Relaxed structures: OsP2

One point defect at a time was put into OsP2: P vacancy; Os-on-P antisite; H interstitial. The perfect cell has 24 atoms. Its lattice was held, and the atoms relaxed.

A neutral P vacancy in OsP2 (Pnnm), 24-atom cell, relaxed in PBE (VASP):
23
Lattice="0 -5.8951 -5.1288 0 -5.8951 5.1288 -5.9365 0 -5.1288" pbc="T T T"
P -5.201 -7.375 -6.876
P -5.186 -4.421 -6.834
P -2.234 -5.899 -5.959
Os -5.908 -5.973 -5.224
Os -5.908 -2.87 -5.224
P -3.727 -8.837 -4.283
P -3.747 -5.922 -4.313
P -3.747 -2.92 -4.313
P -0.753 -7.499 -3.409
P -0.743 -4.421 -3.396
Os -2.982 -7.377 -2.568
Os -2.999 -4.421 -2.575
Os -2.982 -1.465 -2.568
Os -3.065 -10.316 -2.533
P -5.201 -7.363 -1.748
P -4.982 -4.421 -1.483
P -2.234 -8.839 -0.83
P -2.184 -5.9 -0.84
P -2.184 -2.942 -0.84
Os -0.015 -11.767 -0.013
Os -0.015 -8.866 -0.013
P -3.727 -5.901 0.846
P -0.753 -7.238 1.719

A neutral Os-on-P antisite in OsP2 (Pnnm), 24-atom cell, spin-polarized, relaxed in PBE (VASP):
24
Lattice="0 -5.8951 -5.1288 0 -5.8951 5.1288 -5.9365 0 -5.1288" pbc="T T T"
P -5.164 -7.402 -6.865
P -5.231 -4.421 -6.909
P -2.215 -5.919 -5.957
Os -0.01 -5.933 -5.082
P -3.745 -8.817 -4.299
P -3.734 -5.898 -4.326
P -3.734 -2.945 -4.326
P -0.749 -7.517 -3.37
P -0.771 -4.421 -3.413
Os -2.969 -10.316 -2.589
Os -2.984 -7.364 -2.576
Os -2.978 -4.421 -2.579
Os -2.984 -1.479 -2.576
P -5.164 -7.335 -1.736
P -5.12 -4.421 -1.596
P -2.221 -5.89 -0.858
P -2.221 -2.952 -0.858
P -2.215 -8.819 -0.828
Os -0.005 -5.924 -0.091
Os -0.005 -2.918 -0.091
Os -0.01 -8.805 0.047
P -3.745 -5.921 0.83
P -0.749 -7.22 1.759
Os -0.643 -4.421 1.874

A neutral H interstitial in OsP2 (Pnnm), 24-atom cell, relaxed in PBE (VASP):
25
Lattice="0 -5.8951 -5.1288 0 -5.8951 5.1288 -5.9365 0 -5.1288" pbc="T T T"
Os -5.923 -5.903 -10.237
P -5.284 -4.421 -6.879
P -5.166 -7.37 -6.844
H -3.629 -4.421 -6.133
P -2.17 -5.975 -5.931
Os -5.923 -8.834 -5.108
Os -5.934 -5.893 -5.113
Os -5.934 -2.95 -5.113
P -3.717 -8.83 -4.274
P -3.719 -5.91 -4.274
P -3.719 -2.933 -4.274
P -0.747 -7.372 -3.371
P -0.8 -4.421 -3.434
Os -2.969 -4.421 -2.553
Os -2.98 -10.316 -2.507
Os -2.96 -7.366 -2.539
Os -2.96 -1.476 -2.539
P -5.166 -7.368 -1.715
P -5.174 -4.421 -1.705
P -2.17 -8.763 -0.802
P -2.206 -5.88 -0.806
P -2.206 -2.963 -0.806
P -3.717 -5.908 0.855
P -0.747 -7.365 1.758
P -0.745 -4.421 1.75
